YAu2Ga3 (P6/mmm)

This crystal was modelled from YRh2Ga3 (P6/mmm) by replacing Rh by Au.

Method
r2SCAN: meta-GGA DFT (our DFT code), gave the structure
PBEsol: plane-wave DFT (our DFT code), relaxed for itself

Computing times, on virtual CPUs of a shared AMD EPYC server
Method | k-points | One run
r2SCAN (our DFT code) | 9×9×10 | 51 s on 1 CPU
PBEsol (our DFT code) | 9×9×10 | 26 s on 1 CPU
MS0 (VASP) | 9×9×10 | not given
MS2 (GPAW) | 9×9×10 | not given
HSE06 (our DFT code) | 7×7×8 | 38 s on 6 CPUs
HSEsol (our DFT code) | 7×7×8 | 29 s on 6 CPUs
One run is the wall time to compute the 6-atom cell from scratch, at fixed geometry with those k-points, plus any analysis of its bands, orbitals and charges, which differs between methods.

A machine-learned potential finds that this structure, once disturbed, distorts and gains at least 100 meV per atom. The plasma energy is the unscreened one, from the bands' slopes on the Fermi surface, which was sampled on a fine grid of its own, and not on the k-mesh. It is not the plasmon's energy, which is shifted by transitions between bands. Among metals that have been measured, Drude fits to optical data mostly come within 10% of such values for simple and noble metals. They are up to about 40% lower for transition metals and their compounds, and lower still for strongly correlated ones. The mean over directions is a root mean square. Spin-orbit coupling can matter with Au: in tests on metals with 5d elements, it lowered the plasma energy by 5% typically and 17% at most. The product ρλ of resistivity and mean free path follows from the Fermi surface alone, which was sampled on a fine grid of its own, and not on the k-mesh. It assumes one mean free path λ for all electrons, and gives neither ρ nor λ by itself. The smaller it is, the less resistivity a thin film's or wire's surfaces add. As a guide to real films it is rough: among metals that have been measured, fits to resistivity against thickness match it for some, and are larger for most, at times tenfold. The mean over directions is a harmonic one. Spin-orbit coupling can matter with Au: in tests on W and Pt, it raised ρλ by 10 to 25%.

Structure
data_YAu2Ga3
_symmetry_space_group_name_H-M 'P6/mmm'
_symmetry_Int_Tables_number 191
_cell_length_a 5.442
_cell_length_b 5.442
_cell_length_c 4.384
_cell_angle_alpha 90
_cell_angle_beta 90
_cell_angle_gamma 120
loop_
_atom_site_label
_atom_site_fract_x
_atom_site_fract_y
_atom_site_fract_z
Ga1 0 0.5 0.5
Y1 0 0 0
Au1 0.3333 0.6667 0

Properties
Method | Formation energy (eV/atom) | Volume per atom (Å³) | Drude plasma energy (mean over directions), in eV | Resistivity times mean free path, ρλ (mean over directions), in 10⁻¹⁶ Ω m²
r2SCAN | −0.469 | 18.74 | 6.17 | 13.4
PBEsol | −0.477 | 18.43 | 6.04 | 13.2

It has no band gap in r2SCAN. It has none in HSE06 or HSEsol either.

Stability
At 0 K, PBEsol finds it unstable, with imaginary vibration at the zone centre (down to 57i cm⁻¹).